Tetragonal Cs2GeSnBr2Cl4 from first principles

Cs2GeSnBr2Cl4 was built from Cs2PbSnBr6 (Fm-3m; itself made from CsPbBr3 by substitution) by replacing 66.7% of the Br by Cl in an ordered pattern, then replacing Pb by Ge.

Structure relaxed by r2SCAN in the program VASP. Also run on that structure: the hybrid HSE06@PBE (GPAW). Relaxed separately: PBEsol (GPAW).

Computing times, on virtual CPUs of a shared Intel Xeon server
Method | k-points | One run
r2SCAN (VASP) | 4×4×4 | not given
PBEsol (GPAW) | 4×4×4 | 3.3 min on 2 CPUs
LAK (VASP) | 4×4×4 | not given
HSE06@PBE (GPAW) | 2×2×2 | 90 s on 2 CPUs
One run is the wall time to compute the 10-atom cell from scratch, at fixed geometry with those k-points, plus any analysis of its bands, orbitals and charges, which differs between methods.

A machine-learned potential finds that this structure, once disturbed, distorts and gains at least 16 meV per atom. The formation energy's elemental references include the Br2 molecule.

Band gap (eV): r2SCAN gives 0.68, HSE06@PBE gives 1.07, PBEsol gives 0.25
Formation energy (eV/atom): r2SCAN gives −1.503, PBEsol gives −1.412
Volume per atom (Å³): r2SCAN gives 33.37, PBEsol gives 32.22
Harmonic-mean electron mass (m_e): r2SCAN gives 0.120
Harmonic-mean hole mass (m_e): r2SCAN gives 0.08

In r2SCAN the gap is direct; the valence edge is mainly Cl p, Sn s and Br p; the conduction edge is mainly Sn p and Ge p.

At 0 K, local-orbital rev-vdW-DF2 in the program CP2K finds it unstable, with imaginary vibration at the zone centre (down to 71i cm⁻¹).

The crystal is tetragonal (I4/mmm). Its primitive cell in POSCAR format:
Cs2GeSnBr2Cl4
1.0
5.4192 0 5.4192
5.4192 0 -5.4192
-5.4192 5.681 0
Cl Br Sn Cs Ge
4 2 1 2 1
Direct
0.2433 0.2433 0
0.2433 0.7567 0
0.7567 0.7567 0
0.7567 0.2433 0
0.2438 0.2438 0.4876
0.7562 0.7562 0.5124
0.5 0.5 0
0.75 0.25 0.5
0.25 0.75 0.5
0 0 0

Sn has 2 Br at 2.91 and 4 Cl at 2.78 Å; Ge has 2 Br at 2.77 and 4 Cl at 2.64 Å.